Tetragonal Gd2ScInO from first principles

Gd2ScInO was modelled from Y2ScInO (P4/mmm) by replacing Y by Yb, then replacing Yb by Gd.

Structure relaxed by PBEsol in our DFT code. Relaxed separately: the hybrid HSE06 (our DFT code) and PBEsol+U (VASP; U = 6 eV on Gd f, U = 6 eV on Dy f, U = 6 eV on Er f).

Computing times, on virtual CPUs of a shared AMD EPYC server
Method | k-points | One run
PBEsol (our DFT code) | 8×8×8 | 1.7 min on 1 CPU
PBEsol+U (VASP) | 8×8×8 | not given
r2SCAN (VASP) | 8×8×8 | not given
HSEsol (our DFT code) | 7×7×7 | 92 s on 16 CPUs
HSE06 (our DFT code) | 7×7×7 | 5 min on 16 CPUs
One run is the wall time to compute the 5-atom cell from scratch, at fixed geometry with those k-points, plus any analysis of its bands, orbitals and charges, which differs between methods.

PBEsol: Without U the 4f levels lie too near the Fermi level. HSE06: An open 4f shell can settle in one of several states, which need not be the lowest. PBEsol+U: The 4f electrons are frozen in the core as in Yb2+, so there are no 4f levels or moments; an open 4f shell can settle in one of several states. HSE06 tends to make a metal's bands too wide and its moments too large, so a GGA is often nearer to measurement. Bulk Gd2ScInO was computed with parallel spins. At its relaxed geometry under PBEsol, the lower of two antiparallel starts ends about 40 meV per magnetic atom lower, so the moment, gap and stability given are not the ground state's.

{"space_group": "P4/mmm (No. 123)", "abc_angstrom": [4.806, 4.806, 4.392], "angles": [90, 90, 90], "sites": [["O", "1b", 0, 0, 0.5], ["Sc", "1a", 0, 0, 0], ["Gd", "2e", 0, 0.5, 0.5], ["In", "1c", 0.5, 0.5, 0]]}

Formation energy (eV/atom): PBEsol gives −1.508, HSE06 gives −1.452
Spin moment per atom (μB): PBEsol gives 2.84, HSE06 gives 3.16, PBEsol+U gives 2.96
Volume per atom (Å³): PBEsol gives 20.29, HSE06 gives 21.34, PBEsol+U gives 20.48
Bulk modulus (GPa): PBEsol gives 89

It has no band gap in PBEsol, and the states at the Fermi level are mainly Gd d, Sc d and Gd f. It has none in HSEsol or HSE06 either.

At 0 K, PBEsol finds no imaginary vibration at the zone centre, though the machine-learned potential SevenNet-l3i5 finds it unstable, with imaginary vibration in a supercell of 80 atoms (down to 49i cm⁻¹).